Trigonal Li2GeSTe2 from first principles

Li2GeSTe2 was modelled from In2GeSTe2 (P3m1; itself made from InTe by substitution) by replacing In by Li.

Our DFT code relaxed the cell in r2SCAN, with our DFT code's soft PAW datasets, plane waves to 500 eV, Gaussian smearing of 0.1 eV. A copy was also relaxed with the hybrid HSE06 (our DFT code), PBEsol (our DFT code) and the machine-learned potential PET-OMat-S.

Computing times, on virtual CPUs of a shared AMD EPYC server
Method | k-points | One run
r2SCAN (our DFT code) | 10×10×4 | 55 s on 1 CPU
r2SCAN (VASP) | 10×10×4 | not given
PBEsol (our DFT code) | 10×10×4 | 32 s on 1 CPU
MGGAC (VASP) | 10×10×4 | not given
r2SCAN+SOC (our DFT code) | 10×10×4 | 82 s on 1 CPU
M06-SX (VASP) | 8×8×4 | not given
HSE06 (our DFT code) | 8×8×3 | 66 s on 2 CPUs
PET-OMat-S | n/a | under 1 s on 1 CPU
One run is the wall time to compute the 6-atom cell from scratch, at fixed geometry with those k-points, plus any analysis of its bands, orbitals and charges, which differs between methods. M06-SX (VASP) takes its exact exchange from every second k-point along each axis.

A machine-learned potential finds that this structure, once disturbed, distorts and gains at least 26 meV per atom. The formation energy's elemental references include the S8 molecule. HSE06 tends to make a metal's bands too wide and its moments too large, so a GGA is often nearer to measurement. The density of states is a broadened average over interpolated bands, and can be 20% or more from the value at the Fermi level itself.

The crystal is trigonal (P3m1). Its primitive cell in extended XYZ format, in Å:
6
Lattice="3.7202 0 0 -1.8601 3.2218 0 0 0 10.9595" pbc="T T T"
S 1.86 1.074 9.189
Ge 0 0 10.654
Li 1.86 1.074 3.616
Li 0 2.148 7.724
Te 0 2.148 1.596
Te 0 0 5.579

At 0 K, PBEsol finds almost no stiffness against one strain.

Property | Method and value
Formation energy (eV/atom) | r2SCAN gives −0.551, HSE06 gives −0.505, PBEsol gives −0.538, PET-OMat-S gives −0.518
Volume per atom (Å³) | r2SCAN gives 21.89, HSE06 gives 21.38, PBEsol gives 21.02, PET-OMat-S gives 22.06
Density of states at E_F (states/eV per atom) | r2SCAN gives 0.45, HSE06 gives 0.36, PBEsol gives 0.41
Highest phonon at Γ (cm⁻¹) | PBEsol gives 301, PET-OMat-S gives 287

It has no band gap in r2SCAN, and the states at the Fermi level are mainly Te p. It has none in M06-SX or HSE06 either.